NdCo9Ge2 (I41/amd)

The starting structure is that of NdCo9Si2 (I41/amd), with Si replaced by Ge.

Method
VASP relaxed the atoms and the lattice in PBE, with PBE PAW potentials (Co, Ge_d, Nd_3), a 520 eV cutoff, Gaussian smearing of 0.1 eV and 5×5×5 k-points along the computed cell's own vectors. The spins are collinear and spin–orbit coupling is left out, so no moment has an orbital part. An atom's moment is the part within a sphere round it, so the atoms' moments needn't add up to the cell's. In a test, such moments on V to Ni lay typically 0.2 to 0.4 μB from measured ordered moments.

Computing times, on virtual CPUs of a shared server
Method | k-points | Work | Runs | Total CPU time
PBE (VASP) | 5×5×5 | 1 cell of 24 atoms, relaxed | 2 | 2.6 h
A total includes any relaxation, mostly from another method's geometry, and further runs for band edges, spin states, other properties or references, whose cells and meshes can differ.

The 4f electrons of Nd are frozen in the core, as in Nd³⁺, so no computed moment includes theirs. By Hund's rules the free ion has 3.27 μB, from spin and orbit together, and a crystal's field can lower that. The PBE formation energy is against the pure elements, each relaxed by the same method, and has no fitted corrections. In a test on known compounds, such values lay typically 0.05 eV per atom from measured enthalpies, and over 0.18 in one case of ten. It doesn't show whether the crystal is stable against other compounds.

Structure
The crystal is tetragonal (I41/amd). Its 24-atom cell in extended XYZ format, in Å:
24
Lattice="-4.9176 4.9176 3.2057 4.9176 -4.9176 3.2057 4.9176 4.9176 -3.2057" pbc="T T T"
Co 0 0 3.206
Co 4.918 0 1.603
Co 2.057 3.697 3.563
Co -2.057 3.697 3.563
Co -1.221 2.057 1.96
Co 1.221 2.057 1.96
Co 6.974 1.221 0.357
Co 2.861 1.221 0.357
Co 3.697 2.861 -1.246
Co 6.138 2.861 -1.246
Co 2.861 6.138 1.246
Co 2.057 1.221 4.451
Co 1.221 2.861 -0.357
Co 3.697 -2.057 2.848
Co 2.861 3.697 1.246
Co 2.057 -1.221 4.451
Co 1.221 6.974 -0.357
Co 3.697 2.057 2.848
Ge 0 2.459 4.007
Ge 2.459 4.918 -0.801
Ge 2.459 0 2.404
Ge 4.918 2.459 0.801
Nd 0 4.918 1.603
Nd 0 0 0

Spin moments in μB, without the 4f electrons of Nd, in the same order of atoms:
PBE: 0.94 0.94 1.21 1.21 1.21 1.21 1.21 1.21 1.21 1.21 1.21 1.21 1.21 1.21 1.21 1.21 1.21 1.21 −0.08 −0.08 −0.08 −0.08 −0.15 −0.15

Results
Property | Method and value
Net spin moment of the 24-atom cell, without the 4f electrons of Nd | PBE gives 20.04 μB
Formation energy | PBE gives −0.136 eV/atom
Volume | PBE gives 12.92 Å³ per atom

In PBE the state given has parallel spins, and no gap or one of under 0.1 eV. Its spins started with sizes of 2.5 μB on Co. The crystal was relaxed from a start with parallel spins. No other order was tried, so the true one is left open. The relaxation kept the symmetry of the atoms and their starting spins. Any distortions of under 0.02 Å were then averaged out.